Relaxed structures: Mo6B3C

In Mo6B3C, every Mo atom was replaced by V or W. Each began in the structure of Mo6B3C, and the atoms and the lattice relaxed within its symmetry.

Mo6B3C (Amm2), relaxed in r2SCAN (our DFT code):
{"group": "Amm2", "cell": {"a": 3.132, "b": 8.428, "c": 8.505}, "sites": [["B", "2a", 0, 0, 0.1184], ["B", "4d", 0, 0.1137, 0.5004], ["C", "2a", 0, 0, 0.8867], ["Mo", "2b", 0.5, 0, 0.3282], ["Mo", "2b", 0.5, 0, 0.6694], ["Mo", "4d", 0, 0.2481, 0.7504], ["Mo", "4e", 0.5, 0.1678, 0.9979]]}

Mo6B3C (Amm2), relaxed in PBEsol (our DFT code):
{"group": "Amm2", "cell": {"a": 3.107, "b": 8.39, "c": 8.482}, "sites": [["B", "2a", 0, 0, 0.1221], ["B", "4d", 0, 0.1157, 0.5006], ["C", "2a", 0, 0, 0.8811], ["Mo", "2b", 0.5, 0, 0.3298], ["Mo", "2b", 0.5, 0, 0.6707], ["Mo", "4d", 0, 0.2484, 0.7502], ["Mo", "4e", 0.5, 0.1658, 0.9972]]}

Mo6B3C (Amm2), relaxed in rVV10 (VASP):
{"group": "Amm2", "cell": {"a": 3.143, "b": 8.496, "c": 8.687}, "sites": [["B", "2a", 0, 0, 0.13], ["B", "4d", 0, 0.118, 0.5003], ["C", "2a", 0, 0, 0.8728], ["Mo", "2b", 0.5, 0, 0.3325], ["Mo", "2b", 0.5, 0, 0.6651], ["Mo", "4d", 0, 0.2479, 0.7508], ["Mo", "4e", 0.5, 0.1636, 0.9988]]}

Mo6B3C (Amm2), relaxed in r2SCAN+SOC (our DFT code):
{"group": "Amm2", "cell": {"a": 3.132, "b": 8.427, "c": 8.505}, "sites": [["B", "2a", 0, 0, 0.1185], ["B", "4d", 0, 0.1138, 0.5003], ["C", "2a", 0, 0, 0.8866], ["Mo", "2b", 0.5, 0, 0.3282], ["Mo", "2b", 0.5, 0, 0.6693], ["Mo", "4d", 0, 0.2481, 0.7504], ["Mo", "4e", 0.5, 0.1677, 0.9979]]}

Mo6B3C (Amm2), relaxed in MS-B86bl (VASP):
{"group": "Amm2", "cell": {"a": 3.118, "b": 8.429, "c": 8.56}, "sites": [["B", "2a", 0, 0, 0.1266], ["B", "4d", 0, 0.1177, 0.5005], ["C", "2a", 0, 0, 0.8767], ["Mo", "2b", 0.5, 0, 0.3313], ["Mo", "2b", 0.5, 0, 0.6682], ["Mo", "4d", 0, 0.2481, 0.7505], ["Mo", "4e", 0.5, 0.1643, 0.9976]]}

Mo6B3C (Amm2), relaxed in HSE06 (our DFT code):
{"group": "Amm2", "cell": {"a": 3.12, "b": 8.388, "c": 8.437}, "sites": [["B", "2a", 0, 0, 0.117], ["B", "4d", 0, 0.1135, 0.5006], ["C", "2a", 0, 0, 0.888], ["Mo", "2b", 0.5, 0, 0.3278], ["Mo", "2b", 0.5, 0, 0.6712], ["Mo", "4d", 0, 0.2483, 0.7504], ["Mo", "4e", 0.5, 0.168, 0.9971]]}

Mo6B3C (Amm2), relaxed in HSE12 (our DFT code):
{"group": "Amm2", "cell": {"a": 3.117, "b": 8.378, "c": 8.419}, "sites": [["B", "2a", 0, 0, 0.1163], ["B", "4d", 0, 0.1131, 0.5006], ["C", "2a", 0, 0, 0.8889], ["Mo", "2b", 0.5, 0, 0.3273], ["Mo", "2b", 0.5, 0, 0.6714], ["Mo", "4d", 0, 0.2482, 0.7505], ["Mo", "4e", 0.5, 0.1683, 0.997]]}

Mo6B3C (Amm2), relaxed in vdW-DF (SIESTA):
{"group": "Amm2", "cell": {"a": 3.14, "b": 8.526, "c": 8.766}, "sites": [["B", "2a", 0, 0, 0.136], ["B", "4d", 0, 0.123, 0.5003], ["C", "2a", 0, 0, 0.8652], ["Mo", "2b", 0.5, 0, 0.3356], ["Mo", "2b", 0.5, 0, 0.6628], ["Mo", "4d", 0, 0.2476, 0.751], ["Mo", "4e", 0.5, 0.1607, 0.9989]]}

V6B3C (Amm2), relaxed in PBEsol (our DFT code):
{"group": "Amm2", "cell": {"a": 2.976, "b": 7.944, "c": 7.954}, "sites": [["B", "2a", 0, 0, 0.1089], ["B", "4d", 0, 0.1118, 0.5001], ["C", "2a", 0, 0, 0.8906], ["V", "2b", 0.5, 0, 0.3215], ["V", "2b", 0.5, 0, 0.6827], ["V", "4d", 0, 0.2482, 0.7505], ["V", "4e", 0.5, 0.1758, 0.9975]]}

V6B3C (Amm2), relaxed in r2SCAN+SOC (our DFT code):
{"group": "Amm2", "cell": {"a": 2.998, "b": 7.984, "c": 7.985}, "sites": [["B", "2a", 0, 0, 0.1081], ["B", "4d", 0, 0.1112, 0.5], ["C", "2a", 0, 0, 0.8913], ["V", "2b", 0.5, 0, 0.3214], ["V", "2b", 0.5, 0, 0.6823], ["V", "4d", 0, 0.2483, 0.7505], ["V", "4e", 0.5, 0.1764, 0.9979]]}

V6B3C (Amm2), relaxed in MS-B86bl (VASP):
{"group": "Amm2", "cell": {"a": 3.011, "b": 8.0, "c": 8.011}, "sites": [["B", "2a", 0, 0, 0.1084], ["B", "4d", 0, 0.1113, 0.4998], ["C", "2a", 0, 0, 0.8908], ["V", "2b", 0.5, 0, 0.3211], ["V", "2b", 0.5, 0, 0.6836], ["V", "4d", 0, 0.2482, 0.7504], ["V", "4e", 0.5, 0.1762, 0.9979]]}

V6B3C (Amm2), relaxed in HSE06 (our DFT code):
{"group": "Amm2", "cell": {"a": 2.983, "b": 7.936, "c": 7.936}, "sites": [["B", "2a", 0, 0, 0.1084], ["B", "4d", 0, 0.1115, 0.4999], ["C", "2a", 0, 0, 0.8909], ["V", "2b", 0.5, 0, 0.3217], ["V", "2b", 0.5, 0, 0.6827], ["V", "4d", 0, 0.248, 0.7506], ["V", "4e", 0.5, 0.1761, 0.9977]]}

V6B3C (Amm2), relaxed in HSE12 (our DFT code):
{"group": "Amm2", "cell": {"a": 2.978, "b": 7.92, "c": 7.918}, "sites": [["B", "2a", 0, 0, 0.1084], ["B", "4d", 0, 0.1115, 0.4998], ["C", "2a", 0, 0, 0.8909], ["V", "2b", 0.5, 0, 0.3217], ["V", "2b", 0.5, 0, 0.6827], ["V", "4d", 0, 0.2479, 0.7507], ["V", "4e", 0.5, 0.1762, 0.9977]]}

W6B3C (Amm2), relaxed in PBEsol (our DFT code):
{"group": "Amm2", "cell": {"a": 3.075, "b": 8.443, "c": 8.714}, "sites": [["B", "2a", 0, 0, 0.1395], ["B", "4d", 0, 0.1298, 0.5002], ["C", "2a", 0, 0, 0.859], ["W", "2b", 0.5, 0, 0.34], ["W", "2b", 0.5, 0, 0.6568], ["W", "4d", 0, 0.247, 0.7516], ["W", "4e", 0.5, 0.1588, 0.0006]]}

W6B3C (Amm2), relaxed in rVV10 (VASP):
{"group": "Amm2", "cell": {"a": 3.115, "b": 8.55, "c": 8.902}, "sites": [["B", "2a", 0, 0, 0.1413], ["B", "4d", 0, 0.1314, 0.4995], ["C", "2a", 0, 0, 0.8559], ["W", "2b", 0.5, 0, 0.3404], ["W", "2b", 0.5, 0, 0.6514], ["W", "4d", 0, 0.2458, 0.7528], ["W", "4e", 0.5, 0.1591, 0.0032]]}

W6B3C (Amm2), relaxed in r2SCAN+SOC (our DFT code):
{"group": "Amm2", "cell": {"a": 3.092, "b": 8.425, "c": 8.776}, "sites": [["B", "2a", 0, 0, 0.1403], ["B", "4d", 0, 0.1296, 0.4996], ["C", "2a", 0, 0, 0.8575], ["W", "2b", 0.5, 0, 0.3389], ["W", "2b", 0.5, 0, 0.6525], ["W", "4d", 0, 0.2456, 0.7529], ["W", "4e", 0.5, 0.1596, 0.0028]]}

W6B3C (Amm2), relaxed in MS-B86bl (VASP):
{"group": "Amm2", "cell": {"a": 3.087, "b": 8.465, "c": 8.738}, "sites": [["B", "2a", 0, 0, 0.1393], ["B", "4d", 0, 0.1302, 0.4999], ["C", "2a", 0, 0, 0.8598], ["W", "2b", 0.5, 0, 0.3397], ["W", "2b", 0.5, 0, 0.6552], ["W", "4d", 0, 0.2466, 0.7519], ["W", "4e", 0.5, 0.159, 0.0011]]}

W6B3C (Amm2), relaxed in HSE06 (our DFT code):
{"group": "Amm2", "cell": {"a": 3.095, "b": 8.404, "c": 8.716}, "sites": [["B", "2a", 0, 0, 0.1393], ["B", "4d", 0, 0.1282, 0.5001], ["C", "2a", 0, 0, 0.8603], ["W", "2b", 0.5, 0, 0.3382], ["W", "2b", 0.5, 0, 0.655], ["W", "4d", 0, 0.2461, 0.7525], ["W", "4e", 0.5, 0.1596, 0.001]]}

W6B3C (Amm2), relaxed in HSE12 (our DFT code):
{"group": "Amm2", "cell": {"a": 3.096, "b": 8.385, "c": 8.704}, "sites": [["B", "2a", 0, 0, 0.1389], ["B", "4d", 0, 0.1276, 0.5001], ["C", "2a", 0, 0, 0.8611], ["W", "2b", 0.5, 0, 0.3376], ["W", "2b", 0.5, 0, 0.6548], ["W", "4d", 0, 0.246, 0.7526], ["W", "4e", 0.5, 0.1599, 0.001]]}

W6B3C (Amm2), relaxed in vdW-DF (SIESTA):
{"group": "Amm2", "cell": {"a": 3.125, "b": 8.584, "c": 8.917}, "sites": [["B", "2a", 0, 0, 0.1435], ["B", "4d", 0, 0.1354, 0.4997], ["C", "2a", 0, 0, 0.8531], ["W", "2b", 0.5, 0, 0.3418], ["W", "2b", 0.5, 0, 0.6498], ["W", "4d", 0, 0.2456, 0.7529], ["W", "4e", 0.5, 0.1575, 0.0033]]}

V6B3C (Amm2), held on the lattice of Mo6B3C, relaxed in r2SCAN (our DFT code):
{"group": "Amm2", "cell": {"a": 3.132, "b": 8.428, "c": 8.506}, "sites": [["B", "2a", 0, 0, 0.1049], ["B", "4d", 0, 0.1095, 0.5], ["C", "2a", 0, 0, 0.8958], ["V", "2b", 0.5, 0, 0.3215], ["V", "2b", 0.5, 0, 0.6827], ["V", "4d", 0, 0.2481, 0.7506], ["V", "4e", 0.5, 0.1751, 0.9969]]}

V6B3C (Amm2), held on the lattice of Mo6B3C, relaxed in PBEsol (our DFT code):
{"group": "Amm2", "cell": {"a": 3.107, "b": 8.39, "c": 8.482}, "sites": [["B", "2a", 0, 0, 0.1066], ["B", "4d", 0, 0.1104, 0.5002], ["C", "2a", 0, 0, 0.8943], ["V", "2b", 0.5, 0, 0.3219], ["V", "2b", 0.5, 0, 0.6829], ["V", "4d", 0, 0.248, 0.7507], ["V", "4e", 0.5, 0.1737, 0.9963]]}

V6B3C (Amm2), held on the lattice of Mo6B3C, relaxed in r2SCAN+SOC (our DFT code):
{"group": "Amm2", "cell": {"a": 3.133, "b": 8.428, "c": 8.505}, "sites": [["B", "2a", 0, 0, 0.1049], ["B", "4d", 0, 0.1095, 0.5], ["C", "2a", 0, 0, 0.8958], ["V", "2b", 0.5, 0, 0.3215], ["V", "2b", 0.5, 0, 0.6827], ["V", "4d", 0, 0.2481, 0.7506], ["V", "4e", 0.5, 0.1751, 0.9969]]}

V6B3C (Amm2), held on the lattice of Mo6B3C, relaxed in MS-B86bl (VASP):
{"group": "Amm2", "cell": {"a": 3.119, "b": 8.429, "c": 8.559}, "sites": [["B", "2a", 0, 0, 0.1058], ["B", "4d", 0, 0.1096, 0.4993], ["C", "2a", 0, 0, 0.8948], ["V", "2b", 0.5, 0, 0.3201], ["V", "2b", 0.5, 0, 0.686], ["V", "4d", 0, 0.2473, 0.7503], ["V", "4e", 0.5, 0.175, 0.997]]}

V6B3C (Amm2), held on the lattice of Mo6B3C, relaxed in HSE06 (our DFT code):
{"group": "Amm2", "cell": {"a": 3.12, "b": 8.388, "c": 8.437}, "sites": [["B", "2a", 0, 0, 0.1046], ["B", "4d", 0, 0.1096, 0.4997], ["C", "2a", 0, 0, 0.8952], ["V", "2b", 0.5, 0, 0.3214], ["V", "2b", 0.5, 0, 0.6843], ["V", "4d", 0, 0.2476, 0.7509], ["V", "4e", 0.5, 0.1756, 0.9967]]}

V6B3C (Amm2), held on the lattice of Mo6B3C, relaxed in HSE12 (our DFT code):
{"group": "Amm2", "cell": {"a": 3.117, "b": 8.377, "c": 8.42}, "sites": [["B", "2a", 0, 0, 0.1043], ["B", "4d", 0, 0.1096, 0.4995], ["C", "2a", 0, 0, 0.8952], ["V", "2b", 0.5, 0, 0.3213], ["V", "2b", 0.5, 0, 0.6846], ["V", "4d", 0, 0.2475, 0.751], ["V", "4e", 0.5, 0.176, 0.9967]]}
